Relaxed structures: WCrCo2

One point defect at a time was put into WCrCo2: Cr vacancy; C interstitial. The perfect cell has 32 atoms. Its lattice was held, and the atoms relaxed.

WCrCo2 (P4/mmm), relaxed in r2SCAN:
{"group": "P4/mmm", "cell": {"a": 3.6, "c": 3.61}, "sites": [["Co", "2e", 0, 0.5, 0.5], ["Cr", "1c", 0.5, 0.5, 0], ["W", "1a", 0, 0, 0]]}

WCrCo2 (P4/mmm), relaxed in PBEsol:
{"group": "P4/mmm", "cell": {"a": 3.588, "c": 3.6}, "sites": [["Co", "2e", 0, 0.5, 0.5], ["Cr", "1c", 0.5, 0.5, 0], ["W", "1a", 0, 0, 0]]}

WCrCo2 (P4/mmm), relaxed in r2SCAN+rVV10:
{"group": "P4/mmm", "cell": {"a": 3.591, "c": 3.602}, "sites": [["Co", "2e", 0, 0.5, 0.5], ["Cr", "1c", 0.5, 0.5, 0], ["W", "1a", 0, 0, 0]]}

A neutral Cr vacancy in WCrCo2 (P4/mmm), 32-atom cell, relaxed in r2SCAN:
{"group": "I4/mmm", "cell": {"a": 10.183, "c": 7.22}, "sites": [["Co", "16k", 0.1241, 0.3759, 0.25], ["Co", "16m", 0.1253, 0.1253, 0.2518], ["Cr", "2b", 0, 0, 0.5], ["Cr", "4c", 0, 0.5, 0], ["Cr", "8h", 0.2492, 0.2492, 0.5], ["W", "8i", 0, 0.2428, 0], ["W", "8j", 0, 0.2514, 0.5]]}

A neutral Cr vacancy in WCrCo2 (P4/mmm), 32-atom cell, relaxed in PBEsol:
{"group": "I4/mmm", "cell": {"a": 10.148, "c": 7.199}, "sites": [["Co", "16k", 0.1242, 0.3758, 0.25], ["Co", "16m", 0.1251, 0.1251, 0.2526], ["Cr", "2b", 0, 0, 0.5], ["Cr", "4c", 0, 0.5, 0], ["Cr", "8h", 0.2494, 0.2494, 0.5], ["W", "8i", 0, 0.2428, 0], ["W", "8j", 0, 0.2516, 0.5]]}

A neutral Cr vacancy in WCrCo2 (P4/mmm), 32-atom cell, relaxed in r2SCAN+rVV10:
{"group": "I4/mmm", "cell": {"a": 10.156, "c": 7.204}, "sites": [["Co", "16k", 0.1241, 0.3759, 0.25], ["Co", "16m", 0.1252, 0.1252, 0.2518], ["Cr", "2b", 0, 0, 0.5], ["Cr", "4c", 0, 0.5, 0], ["Cr", "8h", 0.2492, 0.2492, 0.5], ["W", "8i", 0, 0.2426, 0], ["W", "8j", 0, 0.2514, 0.5]]}

A neutral C interstitial in WCrCo2 (P4/mmm), 32-atom cell, relaxed in r2SCAN:
{"group": "I4/mmm", "cell": {"a": 10.183, "c": 7.22}, "sites": [["C", "2b", 0, 0, 0.5], ["Co", "8h", 0.1267, 0.1267, 0], ["Co", "8h", 0.1286, 0.1286, 0.5], ["Co", "16l", 0.1241, 0.3737, 0.5], ["Cr", "4d", 0, 0.5, 0.25], ["Cr", "4e", 0, 0, 0.2359], ["Cr", "8f", 0.25, 0.25, 0.25], ["W", "16n", 0, 0.2531, 0.2445]]}

A neutral C interstitial in WCrCo2 (P4/mmm), 32-atom cell, relaxed in PBEsol:
{"group": "I4/mmm", "cell": {"a": 10.148, "c": 7.199}, "sites": [["C", "2a", 0, 0, 0], ["Co", "8h", 0.1267, 0.1267, 0.5], ["Co", "8h", 0.129, 0.129, 0], ["Co", "16l", 0.124, 0.3738, 0], ["Cr", "4d", 0, 0.5, 0.25], ["Cr", "4e", 0, 0, 0.2647], ["Cr", "8f", 0.25, 0.25, 0.25], ["W", "16n", 0, 0.2531, 0.2551]]}

A neutral C interstitial in WCrCo2 (P4/mmm), 32-atom cell, relaxed in r2SCAN+rVV10:
{"group": "I4/mmm", "cell": {"a": 10.156, "c": 7.204}, "sites": [["C", "2a", 0, 0, 0], ["Co", "8h", 0.1267, 0.1267, 0.5], ["Co", "8h", 0.1288, 0.1288, 0], ["Co", "16l", 0.124, 0.3738, 0], ["Cr", "4d", 0, 0.5, 0.25], ["Cr", "4e", 0, 0, 0.2644], ["Cr", "8f", 0.25, 0.25, 0.25], ["W", "16n", 0, 0.2531, 0.2553]]}
